Computed properties of Pt4Na7Sb (R3)

Pt4Na7Sb was modelled from Pt4Bi7Sb (R3; itself made from PtBi2 by substitution) by replacing Bi by Na.

Method
PBEsol: plane-wave DFT (VASP), gave the structure
MACE-MPA-0: machine-learned potential, relaxed for itself

Computing times, on virtual CPUs of a shared server
Method | k-points | One run
PBEsol (VASP) | 5×5×5 | 2.4 min on 2 CPUs
MACE-MPA-0 | n/a | under 1 s on 1 CPU
One run is the wall time to compute the 12-atom cell from scratch, at fixed geometry with those k-points, plus any analysis of its bands, orbitals and charges, which differs between methods.

An atom moved by 1.1 Å as the cell relaxed, so its bonds may not be those that it was built with. The density of states is a broadened average over interpolated bands, and can be 20% or more from the value at the Fermi level itself.

Structure
The crystal is trigonal (R3). Its primitive cell in extended XYZ format, in Å:
12
Lattice="4.7153 -2.7224 3.9847 0 5.4447 3.9847 -4.7153 -2.7224 3.9847" pbc="T T T"
Sb 0 0 2.635
Pt 1.891 3.949 5.836
Pt 0 0 5.194
Pt -4.366 -0.337 5.836
Pt 2.475 -3.612 5.836
Na 1.007 -1.751 7.353
Na 1.013 1.748 7.353
Na -2.02 0.004 7.353
Na -0.557 2.702 4.586
Na 0 0 10.569
Na -2.062 -1.833 4.586
Na 2.619 -0.869 4.586

Stability
At 0 K, MACE-MPA-0 finds almost no stiffness against one strain. In PBEsol it is unstable against its elements.

Properties
Formation energy (eV/atom): PBEsol gives 0.044, MACE-MPA-0 gives −0.093
Volume per atom (Å³): PBEsol gives 25.57, MACE-MPA-0 gives 26.56
Density of states within 0.4 eV of E_F (states/eV per atom): PBEsol gives 0.33

It has no band gap in PBEsol, and the states at the Fermi level are mainly Pt d and Pt p.